Relaxed structures: Cr2Al

The amount of Ni in Cr2Al was varied, by putting it in place of one Al atom in cells of 27 and 15 atoms. In each cell the atoms and the lattice relaxed.

Cr2Al (I4/mmm), relaxed in GAM (VASP):
{"group": "I4/mmm", "cell": {"a": 2.952, "c": 8.521}, "sites": [["Al", "2a", 0, 0, 0], ["Cr", "4e", 0, 0, 0.3176]]}

Ni substituting for Al in Cr2Al (I4/mmm), 11.1% Ni, relaxed in r2SCAN (our DFT code):
{"group": "I4/mmm", "cell": {"a": 8.779, "c": 8.574}, "sites": [["Al", "8h", 0.167, 0.167, 0.5], ["Al", "8i", 0, 0.3319, 0], ["Cr", "4e", 0, 0, 0.3145], ["Cr", "16m", 0.1649, 0.1649, 0.183], ["Cr", "16n", 0, 0.3317, 0.3143], ["Ni", "2a", 0, 0, 0]]}

Ni substituting for Al in Cr2Al (I4/mmm), 11.1% Ni, relaxed in PBEsol (our DFT code):
{"group": "I4/mmm", "cell": {"a": 8.759, "c": 8.508}, "sites": [["Al", "8h", 0.1668, 0.1668, 0.5], ["Al", "8i", 0, 0.3319, 0], ["Cr", "4e", 0, 0, 0.3137], ["Cr", "16m", 0.1651, 0.1651, 0.1827], ["Cr", "16n", 0, 0.3318, 0.3144], ["Ni", "2a", 0, 0, 0]]}

Ni substituting for Al in Cr2Al (I4/mmm), 11.1% Ni, relaxed in GAM (VASP):
{"group": "I4/mmm", "cell": {"a": 8.849, "c": 8.466}, "sites": [["Al", "8h", 0.1671, 0.1671, 0.5], ["Al", "8i", 0, 0.3322, 0], ["Cr", "4e", 0, 0, 0.3186], ["Cr", "16m", 0.1655, 0.1655, 0.1808], ["Cr", "16n", 0, 0.3322, 0.3171], ["Ni", "2a", 0, 0, 0]]}

Ni substituting for Al in Cr2Al (I4/mmm), 11.1% Ni, relaxed in r2SCAN+rVV10 (our DFT code):
{"group": "I4/mmm", "cell": {"a": 8.762, "c": 8.55}, "sites": [["Al", "8h", 0.167, 0.167, 0.5], ["Al", "8i", 0, 0.332, 0], ["Cr", "4e", 0, 0, 0.3146], ["Cr", "16m", 0.1649, 0.1649, 0.1827], ["Cr", "16n", 0, 0.3317, 0.3145], ["Ni", "2a", 0, 0, 0]]}

Ni substituting for Al in Cr2Al (I4/mmm), 11.1% Ni, relaxed in HSE06 (our DFT code):
{"group": "I4/mmm", "cell": {"a": 8.694, "c": 8.647}, "sites": [["Al", "8h", 0.1673, 0.1673, 0.5], ["Al", "8i", 0, 0.3301, 0], ["Cr", "4e", 0, 0, 0.315], ["Cr", "16m", 0.1644, 0.1644, 0.1853], ["Cr", "16n", 0, 0.3314, 0.3133], ["Ni", "2a", 0, 0, 0]]}

Ni substituting for Al in Cr2Al (I4/mmm), 11.1% Ni, relaxed in HISS (our DFT code):
{"group": "I4/mmm", "cell": {"a": 8.632, "c": 8.691}, "sites": [["Al", "8h", 0.1672, 0.1672, 0.5], ["Al", "8i", 0, 0.3291, 0], ["Cr", "4e", 0, 0, 0.3158], ["Cr", "16m", 0.1642, 0.1642, 0.1861], ["Cr", "16n", 0, 0.3317, 0.3131], ["Ni", "2a", 0, 0, 0]]}

Ni substituting for Al in Cr2Al (I4/mmm), 20% Ni, relaxed in r2SCAN (our DFT code):
{"group": "I4/m", "cell": {"a": 6.523, "c": 8.56}, "sites": [["Al", "8h", 0.102, 0.3026, 0.5], ["Cr", "4e", 0, 0, 0.3147], ["Cr", "16i", 0.1018, 0.2962, 0.1837], ["Ni", "2a", 0, 0, 0]]}

Ni substituting for Al in Cr2Al (I4/mmm), 20% Ni, relaxed in PBEsol (our DFT code):
{"group": "I4/m", "cell": {"a": 6.51, "c": 8.49}, "sites": [["Al", "8h", 0.1019, 0.3025, 0.5], ["Cr", "4e", 0, 0, 0.3145], ["Cr", "16i", 0.1019, 0.2963, 0.1836], ["Ni", "2a", 0, 0, 0]]}

Ni substituting for Al in Cr2Al (I4/mmm), 20% Ni, relaxed in GAM (VASP):
{"group": "I4/m", "cell": {"a": 6.578, "c": 8.462}, "sites": [["Al", "8h", 0.1017, 0.302, 0.5], ["Cr", "4e", 0, 0, 0.318], ["Cr", "16i", 0.1013, 0.2974, 0.1816], ["Ni", "2a", 0, 0, 0]]}

Ni substituting for Al in Cr2Al (I4/mmm), 20% Ni, relaxed in r2SCAN+rVV10 (our DFT code):
{"group": "I4/m", "cell": {"a": 6.511, "c": 8.533}, "sites": [["Al", "8h", 0.102, 0.3026, 0.5], ["Cr", "4e", 0, 0, 0.3149], ["Cr", "16i", 0.1017, 0.2963, 0.1835], ["Ni", "2a", 0, 0, 0]]}

Ni substituting for Al in Cr2Al (I4/mmm), 20% Ni, relaxed in HSE06 (our DFT code):
{"group": "I4/m", "cell": {"a": 6.463, "c": 8.626}, "sites": [["Al", "8h", 0.104, 0.3038, 0.5], ["Cr", "4e", 0, 0, 0.314], ["Cr", "16i", 0.1026, 0.2963, 0.1854], ["Ni", "2a", 0, 0, 0]]}

Ni substituting for Al in Cr2Al (I4/mmm), 20% Ni, relaxed in HISS (our DFT code):
{"group": "I4/m", "cell": {"a": 6.414, "c": 8.673}, "sites": [["Al", "8h", 0.1053, 0.3038, 0.5], ["Cr", "4e", 0, 0, 0.3139], ["Cr", "16i", 0.1021, 0.2971, 0.1858], ["Ni", "2a", 0, 0, 0]]}
